Relaxed structures: Ti5S4Se6

The S and Se atoms of Ti5S4Se6 were arranged in different patterns on the sites that they share. All patterns used one cell of 15 atoms with 10 of these sites, and the atoms and the lattice relaxed.

Ti5S4Se6 (C2/m), C2/m order with 53% unlike pairs, relaxed in r2SCAN+D3(BJ) (VASP):
{"group": "C2/m", "cell": {"a": 13.31, "b": 3.478, "c": 13.423, "beta": 91.0}, "sites": [["S", "4i", 0.0598, 0.5, 0.1128], ["S", "4i", 0.1397, 0.5, 0.4866], ["Se", "4i", 0.0292, 0, 0.6787], ["Se", "4i", 0.1704, 0, 0.9184], ["Se", "4i", 0.2305, 0, 0.2811], ["Ti", "2a", 0, 0, 0], ["Ti", "4i", 0.0962, 0.5, 0.8003], ["Ti", "4i", 0.2012, 0, 0.5961]]}

Ti5S4Se6 (C2/m), C2/m order with 53% unlike pairs, relaxed in rev-vdW-DF2 (VASP):
{"group": "C2/m", "cell": {"a": 13.255, "b": 3.456, "c": 13.358, "beta": 90.86}, "sites": [["S", "4i", 0.0618, 0.5, 0.1135], ["S", "4i", 0.1378, 0.5, 0.4854], ["Se", "4i", 0.0265, 0, 0.6775], ["Se", "4i", 0.1728, 0, 0.9192], ["Se", "4i", 0.2285, 0, 0.28], ["Ti", "2a", 0, 0, 0], ["Ti", "4i", 0.0958, 0.5, 0.8004], ["Ti", "4i", 0.2007, 0, 0.5957]]}

Ti5S4Se6 (Cm), Cm order with 50% unlike pairs, relaxed in rev-vdW-DF2 (VASP):
{"group": "Cm", "cell": {"a": 13.223, "b": 3.458, "c": 13.414, "beta": 90.38}, "sites": [["S", "2a", 0.045, 0, 0.6913], ["S", "2a", 0.0684, 0.5, 0.1154], ["S", "2a", 0.3669, 0, 0.5183], ["S", "2a", 0.445, 0, 0.8897], ["Se", "2a", 0.132, 0.5, 0.4871], ["Se", "2a", 0.1803, 0, 0.9229], ["Se", "2a", 0.2349, 0, 0.2846], ["Se", "2a", 0.2812, 0.5, 0.7245], ["Se", "2a", 0.333, 0.5, 0.0842], ["Se", "2a", 0.4794, 0.5, 0.3233], ["Ti", "2a", 0.0071, 0, 0.0028], ["Ti", "2a", 0.1023, 0.5, 0.8028], ["Ti", "2a", 0.207, 0, 0.6058], ["Ti", "2a", 0.3073, 0.5, 0.4074], ["Ti", "2a", 0.4098, 0, 0.2015]]}

Ti5S4Se6 (Cm), Cm order with 47% unlike pairs, relaxed in r2SCAN+D3(BJ) (VASP):
{"group": "Cm", "cell": {"a": 13.289, "b": 3.481, "c": 13.436, "beta": 90.82}, "sites": [["S", "2a", 0.0445, 0, 0.6899], ["S", "2a", 0.1448, 0.5, 0.492], ["S", "2a", 0.3454, 0.5, 0.0888], ["S", "2a", 0.4441, 0, 0.8884], ["Se", "2a", 0.0756, 0.5, 0.1192], ["Se", "2a", 0.1751, 0, 0.9214], ["Se", "2a", 0.2345, 0, 0.2848], ["Se", "2a", 0.2755, 0.5, 0.7231], ["Se", "2a", 0.3757, 0, 0.5232], ["Se", "2a", 0.4741, 0.5, 0.3217], ["Ti", "2a", 0.0007, 0, 0.9998], ["Ti", "2a", 0.1015, 0.5, 0.8015], ["Ti", "2a", 0.2014, 0, 0.6031], ["Ti", "2a", 0.3025, 0.5, 0.4052], ["Ti", "2a", 0.4041, 0, 0.1995]]}

Ti5S4Se6 (Cm), Cm order with 47% unlike pairs, relaxed in rev-vdW-DF2 (VASP):
{"group": "Cm", "cell": {"a": 13.265, "b": 3.458, "c": 13.374, "beta": 90.56}, "sites": [["S", "2a", 0.0427, 0, 0.6889], ["S", "2a", 0.1432, 0.5, 0.4909], ["S", "2a", 0.3438, 0.5, 0.0882], ["S", "2a", 0.4422, 0, 0.8876], ["Se", "2a", 0.0779, 0.5, 0.12], ["Se", "2a", 0.1772, 0, 0.9222], ["Se", "2a", 0.2327, 0, 0.2837], ["Se", "2a", 0.2775, 0.5, 0.7239], ["Se", "2a", 0.3779, 0, 0.5244], ["Se", "2a", 0.4765, 0.5, 0.3228], ["Ti", "2a", 0.0003, 0, 0.9997], ["Ti", "2a", 0.1007, 0.5, 0.8014], ["Ti", "2a", 0.2007, 0, 0.603], ["Ti", "2a", 0.3023, 0.5, 0.4054], ["Ti", "2a", 0.4041, 0, 0.1995]]}

Ti5S4Se6 (C2/m), C2/m order with 23% unlike pairs, relaxed in r2SCAN+D3(BJ) (VASP):
{"group": "C2/m", "cell": {"a": 13.33, "b": 3.479, "c": 13.423, "beta": 91.05}, "sites": [["S", "4i", 0.0611, 0.5, 0.1118], ["S", "4i", 0.1604, 0, 0.9182], ["Se", "4i", 0.0305, 0, 0.6857], ["Se", "4i", 0.131, 0.5, 0.483], ["Se", "4i", 0.2303, 0, 0.2759], ["Ti", "2a", 0, 0, 0], ["Ti", "4i", 0.0993, 0.5, 0.8085], ["Ti", "4i", 0.2003, 0, 0.6032]]}

Ti5S4Se6 (C2/m), C2/m order with 23% unlike pairs, relaxed in rev-vdW-DF2 (VASP):
{"group": "C2/m", "cell": {"a": 13.24, "b": 3.459, "c": 13.357, "beta": 91.06}, "sites": [["S", "4i", 0.0635, 0.5, 0.1129], ["S", "4i", 0.1628, 0, 0.9193], ["Se", "4i", 0.0279, 0, 0.6846], ["Se", "4i", 0.1286, 0.5, 0.4818], ["Se", "4i", 0.2278, 0, 0.2749], ["Ti", "2a", 0, 0, 0], ["Ti", "4i", 0.0989, 0.5, 0.8096], ["Ti", "4i", 0.2001, 0, 0.6036]]}
